Crystal record: InGa5BN7 (R3m)

This crystal was modelled from InGa5BAs7 (R3m; itself made from GaAs by substitution) by replacing As by N.

The geometry is from r2SCAN (VASP, 520 eV cutoff) under symmetry constraints. Single-point runs followed with G0W0@HSE06 (VASP). Values from PBEsol (VASP) follow a separate relaxation.

Computing times, on virtual CPUs of a shared Intel Xeon server
Method | k-points | One run
r2SCAN (VASP) | 9×9×9 | 3.6 min on 12 CPUs
PBEsol (VASP) | 9×9×9 | 3.3 min on 4 CPUs
G0W0@HSE06 (VASP) | 3×3×3 | 42 min on 16 CPUs
evGW0@r2SCAN (VASP) | 4×4×4 | 82 min on 16 CPUs
One run is the wall time to compute the 14-atom cell from scratch, at fixed geometry with those k-points, plus any analysis of its bands, orbitals and charges, which differs between methods.

A machine-learned potential finds that this structure, once disturbed, distorts and gains at least 113 meV per atom. The G0W0@HSE06 gap is rough, as its basis and k-mesh aren't fully converged.

The crystal is trigonal (R3m). Its primitive cell in POSCAR format:
InGa5BN7
1.0
-1.581 2.7384 0
1.581 2.7384 0
-1.581 -0.9128 -18.1683
B Ga N In
1 5 7 1
Direct
0.8514 0.2973 0.4459
0.0011 0.9979 0.9968
0.2865 0.4271 0.1406
0.1449 0.7102 0.5653
0.4303 0.1394 0.7092
0.7157 0.5687 0.853
0.9657 0.0686 0.1029
0.2516 0.4969 0.2453
0.5273 0.9454 0.4181
0.8239 0.3522 0.5282
0.1095 0.7809 0.6714
0.3949 0.2102 0.8152
0.6803 0.6394 0.9591
0.567 0.8659 0.2989

At 0 K, the machine-learned potential PET-OMAD-S finds it unstable against strain.

Property | r2SCAN | G0W0@HSE06 | PBEsol
Band gap (eV) | 0.93 | 2.01 | 0.62
Formation energy (eV/atom) | −0.456 | n/a | −0.418
Volume per atom (Å³) | 11.24 | n/a | 11.14
Harmonic-mean electron mass (m_e) | 0.180 | n/a | 0.165

In r2SCAN the gap is direct; the valence edge is mainly N p; the conduction edge is mainly N s and Ga s. The self-consistent evGW0@r2SCAN in the program VASP gives a band gap of 1.71 eV.